Hexagonal VTaSe4 from first principles

The starting structure is that of TaSe2 (P6_3/mmc), with half of the Ta replaced by V in one ordered arrangement.

The geometry is from PBE+D3(BJ) (VASP, 500 eV cutoff) under symmetry constraints. Single-point runs followed with r2SCAN (VASP) and LDA (GPAW).

Computing times, on virtual CPUs of a shared server
Method | k-points | One run
PBE+D3(BJ) (VASP) | 13×13×3 | not given
LDA (GPAW) | 13×13×3 | 2.9 min on 2 CPUs
r2SCAN (VASP) | 13×13×3 | not given
One run is the wall time to compute the 6-atom cell from scratch, at fixed geometry with those k-points, plus any analysis of its bands, orbitals and charges, which differs between methods.

The density of states is a broadened average over interpolated bands, and can be 20% or more from the value at the Fermi level itself. Bulk VTaSe4 was computed with parallel spins. At its relaxed geometry under PBE+D3(BJ), the lower of two antiparallel starts ends within 15 meV per magnetic atom, so the true order is left open.

data_VTaSe4
_symmetry_space_group_name_H-M 'P-6m2'
_symmetry_Int_Tables_number 187
_cell_length_a 3.367
_cell_length_b 3.367
_cell_length_c 12.457
_cell_angle_alpha 90
_cell_angle_beta 90
_cell_angle_gamma 120
loop_
_atom_site_label
_atom_site_fract_x
_atom_site_fract_y
_atom_site_fract_z
V1 0.6667 0.3333 0
Se1 0.6667 0.3333 0.3633
Se2 0 0 0.1262
Ta1 0 0 0.5

Property | PBE+D3(BJ) | r2SCAN | LDA
Formation energy (eV/atom) | −0.737 | n/a | n/a
Spin moment per atom (μB) | 0.17 | 0.16 | 0.12
Volume per atom (Å³) | 20.39 | n/a | n/a
Density of states at E_F (states/eV per atom) | 0.58 | 0.42 | 0.76

It has no band gap in PBE+D3(BJ), and the states at the Fermi level are mainly Ta d, V d and Se p.